Relaxed structures: Ga4Al2P5N

The amount of Ge in Ga4Al2P5N was varied, by putting it in place of one Ga atom (next to 1 N and 3 P) in cells of 36, 24 and 12 atoms. In each cell the atoms and the lattice relaxed.

Ge substituting for Ga (next to 1 N and 3 P) in Ga4Al2P5N (C2), 8.33% Ge, relaxed in r2SCAN:
36
Lattice="0.0094 7.5589 -0.0089 -5.6022 1.8919 -7.8522 -5.6073 1.8735 7.8514" pbc="T T T"
P -5.607 3.776 -6.678
P -5.589 7.549 -6.61
Ga -7.429 3.706 -5.241
Ga -3.785 3.835 -5.246
P -3.718 1.891 -3.895
P -7.48 5.68 -3.898
P -3.746 5.667 -3.818
P -7.463 9.44 -3.813
Ga -1.855 5.477 -2.461
Ga -5.566 9.258 -2.466
Ga -9.357 9.627 -2.459
Ga -1.878 2.076 -2.441
Ge -9.31 5.508 -2.424
Ga -5.621 5.853 -2.443
N -9.346 3.755 -1.273
P -5.606 3.772 -1.277
N -1.87 3.776 -1.264
P -9.334 7.577 -1.286
N -5.592 7.556 -1.269
P -1.858 7.553 -1.285
Al -10.972 3.734 -0.176
Al -7.716 3.775 -0.181
Al -3.49 3.759 -0.185
Al -0.258 3.787 -0.185
Al -7.201 7.535 -0.185
Al -3.972 7.572 -0.193
P -3.737 1.885 1.245
P -7.474 5.655 1.238
P -3.729 5.667 1.159
P -7.461 9.438 1.173
Ga -5.645 1.918 2.618
Ga -5.545 5.617 2.59
Ga -1.914 5.74 2.59
Ga -9.279 9.373 2.608
P -5.585 3.781 4.039
P -5.604 7.536 3.96

Ge substituting for Ga (next to 1 N and 3 P) in Ga4Al2P5N (C2), 8.33% Ge, relaxed in PBEsol:
36
Lattice="0.0102 7.5461 -0.0059 -5.5971 1.885 -7.8212 -5.6026 1.8728 7.8222" pbc="T T T"
P -5.6 3.765 -6.654
P -5.581 7.535 -6.576
Ga -7.42 3.688 -5.22
Ga -3.785 3.828 -5.22
P -3.713 1.885 -3.879
P -7.469 5.662 -3.887
P -3.743 5.655 -3.793
P -7.455 9.419 -3.785
Ga -1.878 2.072 -2.423
Ge -9.298 5.499 -2.413
Ga -1.851 5.464 -2.444
Ga -5.619 5.842 -2.425
Ga -5.556 9.237 -2.446
Ga -9.355 9.616 -2.447
N -9.337 3.769 -1.288
P -5.6 3.763 -1.265
N -1.867 3.769 -1.266
N -5.587 7.541 -1.269
P -1.855 7.538 -1.273
P -9.325 7.564 -1.27
Al -10.958 3.727 -0.179
Al -3.482 3.748 -0.187
Al -7.712 3.777 -0.185
Al -0.261 3.784 -0.183
Al -7.19 7.517 -0.182
Al -3.972 7.561 -0.193
P -3.734 1.88 1.244
P -7.467 5.644 1.245
P -3.725 5.655 1.151
P -7.459 9.425 1.164
Ga -5.645 1.917 2.605
Ga -5.534 5.602 2.585
Ga -1.916 5.734 2.584
Ga -9.267 9.355 2.606
P -5.602 7.524 3.942
P -5.584 3.77 4.031

Ge substituting for Ga (next to 1 N and 3 P) in Ga4Al2P5N (C2), 12.5% Ge, relaxed in PBEsol:
24
Lattice="7.4775 0.0106 -0.0019 -0.0108 -7.5642 0.0135 1.874 1.9077 -7.8075" pbc="T T T"
P 1.87 -3.776 -6.654
P 5.604 -3.769 -6.563
P 1.871 0.007 -6.553
P 5.604 0.027 -6.629
Ga 7.534 -3.814 -5.223
Ga 3.68 -3.684 -5.22
Ga 3.785 -0.059 -5.196
Ga 7.432 0.056 -5.198
P 3.739 -5.639 -3.867
P 7.473 -1.89 -3.868
P 7.474 -5.644 -3.771
P 3.735 -1.884 -3.77
Ge 1.896 -5.819 -2.391
Ga 5.578 -5.471 -2.392
Ga 5.63 -2.08 -2.434
Ga 1.837 -1.692 -2.437
N 5.601 -3.769 -1.253
P 1.863 -3.742 -1.261
N 1.866 -0.004 -1.282
P 5.608 -0.001 -1.267
Al 3.991 -3.795 -0.172
Al 7.212 -3.754 -0.18
Al 0.246 -0.043 -0.184
Al 3.49 0.014 -0.187

Ge substituting for Ga (next to 1 N and 3 P) in Ga4Al2P5N (C2), 25% Ge, relaxed in r2SCAN (doubtful: the cells may differ in a second way, such as a distortion that only some of them made, so their differences needn't come from the stated change):
12
Lattice="3.7086 -3.8484 0.0694 3.7264 3.8662 -0.0813 1.851 1.7763 7.8871" pbc="T T T"
P 3.738 -1.963 1.234
P 3.693 1.891 1.185
Ga 5.603 1.875 2.547
Ga 5.549 -1.88 2.669
P 1.884 0.004 3.949
P 5.556 0.031 4.025
Ge 3.755 3.71 5.312
Ga 3.693 0.083 5.483
P 7.423 1.873 6.563
N 3.694 1.558 6.752
Al 2.091 1.698 7.74
Al 5.309 1.718 7.725

Ge substituting for Ga (next to 1 N and 3 P) in Ga4Al2P5N (C2), 25% Ge, relaxed in PBEsol:
12
Lattice="3.6964 -3.8304 0.0102 3.7284 3.8615 -0.0341 1.8384 1.881 7.768" pbc="T T T"
P 3.706 -1.919 1.147
P 3.71 1.909 1.197
Ga 5.515 -1.846 2.586
Ga 5.623 1.869 2.556
P 1.843 0.003 3.886
P 5.569 0.019 4
Ga 3.662 0.178 5.376
Ge 3.767 3.673 5.385
N 3.677 1.84 6.505
P 7.399 1.962 6.454
Al 2.076 1.829 7.596
Al 5.294 1.89 7.572
